Crystal record: Bi2Sb4Se3Te6 (C2/m)

The starting structure is that of Sb2SeTe2 (R-3m), with 1/3 of the Sb replaced by Bi in one ordered arrangement.

We optimised the atoms and lattice with plane-wave PBE+D3(BJ) in GPAW, keeping the symmetry.

Computing times, on virtual CPUs of a shared server
Method | k-points | One run
PBE+D3(BJ) (GPAW) | 6×6×6 | 26 min on 8 CPUs
HSE06@PBE (GPAW) | 3×3×3 | 17 min on 8 CPUs
One run is the wall time to compute the 15-atom cell from scratch, at fixed geometry with those k-points, plus any analysis of its bands, orbitals and charges, which differs between methods.

Property | PBE+D3(BJ)
Formation energy (eV/atom) | −0.224
Volume per atom (Å³) | 30.21

The crystal is monoclinic (C2/m). Its primitive cell in POSCAR format:
Bi2Sb4Se3Te6
1.0
0 -4.2154 0
-9.8767 2.1077 -0.0613
-1.2729 2.1077 -10.8926
Se Sb Te Bi
3 4 6 2
Direct
0.6661 0.0022 0.33
0.3339 0.9978 0.67
0 0 0
0.192 0.1838 0.2002
0.808 0.8162 0.7998
0.5259 0.18 0.8719
0.4741 0.82 0.1281
0.9473 0.6408 0.2539
0.3819 0.3664 0.3973
0.6181 0.6336 0.6027
0.0527 0.3592 0.7461
0.2856 0.6414 0.9299
0.7144 0.3586 0.0701
0.1408 0.8163 0.4653
0.8592 0.1837 0.5347

Bi has 3 Se at 3.04 to 3.06 and 3 Te at 3.05 to 3.06 Å; Sb has 3 Se at 2.99 to 3.02 and 3 Te at 2.96 to 2.98 Å.